Relaxed structures: TaNbO5

Biaxial strain was applied to TaNbO5 in the (001) plane. Positive strain is tensile. Indices refer to the conventional cell of the ordered crystal (P21/m). The atoms and the rest of the lattice relaxed, so that the only stress is the imposed one.

TaNbO5 (P21/m), relaxed in PBEsol (VASP):
{"group": "P2_1/m", "cell": {"a": 3.841, "b": 7.712, "c": 6.773, "beta": 106.02}, "sites": [["Nb", "2e", 0.3654, 0.25, 0.2166], ["O", "2e", 0.1822, 0.75, 0.8691], ["O", "2e", 0.1921, 0.25, 0.87], ["O", "2e", 0.4854, 0.75, 0.4957], ["O", "4f", 0.3425, 0.0016, 0.2007], ["Ta", "2e", 0.3417, 0.75, 0.1993]]}

TaNbO5 (P21/m), +1.2% biaxial strain in the (001) plane, relaxed in PBEsol (VASP):
{"group": "P2_1/m", "cell": {"a": 3.889, "b": 7.804, "c": 6.745, "beta": 106.72}, "sites": [["Nb", "2e", 0.3569, 0.25, 0.2124], ["O", "2e", 0.1839, 0.25, 0.8663], ["O", "2e", 0.1842, 0.75, 0.8689], ["O", "2e", 0.4973, 0.75, 0.4975], ["O", "4f", 0.3494, 0.0015, 0.1999], ["Ta", "2e", 0.3488, 0.75, 0.1994]]}

TaNbO5 (P21/m), +2.4% biaxial strain in the (001) plane, relaxed in PBEsol (VASP):
{"group": "P2_1/m", "cell": {"a": 3.935, "b": 7.897, "c": 6.709, "beta": 107.04}, "sites": [["Nb", "2e", 0.3546, 0.25, 0.2094], ["O", "2e", 0.1818, 0.25, 0.8635], ["O", "2e", 0.1843, 0.75, 0.8684], ["O", "2e", 0.4993, 0.75, 0.4986], ["O", "4f", 0.3495, 0.0015, 0.1992], ["Ta", "2e", 0.3492, 0.75, 0.1987]]}

TaNbO5 (P21/m), +3.6% biaxial strain in the (001) plane, relaxed in PBEsol (VASP):
{"group": "P2_1/m", "cell": {"a": 3.982, "b": 7.989, "c": 6.676, "beta": 107.31}, "sites": [["Nb", "2e", 0.3533, 0.25, 0.207], ["O", "2e", 0.1808, 0.25, 0.8615], ["O", "2e", 0.184, 0.75, 0.8675], ["O", "2e", 0.4998, 0.75, 0.4993], ["O", "4f", 0.3489, 0.0014, 0.1984], ["Ta", "2e", 0.3486, 0.75, 0.1976]]}

TaNbO5 (P21/m), +3.6% biaxial strain in the (001) plane, other dimensions held, relaxed in PBEsol (VASP):
{"group": "P2_1/m", "cell": {"a": 3.982, "b": 7.989, "c": 6.786, "beta": 106.49}, "sites": [["Nb", "2e", 0.3562, 0.25, 0.2106], ["O", "2e", 0.1846, 0.25, 0.8637], ["O", "2e", 0.1881, 0.75, 0.872], ["O", "2e", 0.497, 0.75, 0.4992], ["O", "4f", 0.3461, 0.0016, 0.2011], ["Ta", "2e", 0.3466, 0.75, 0.1989]]}
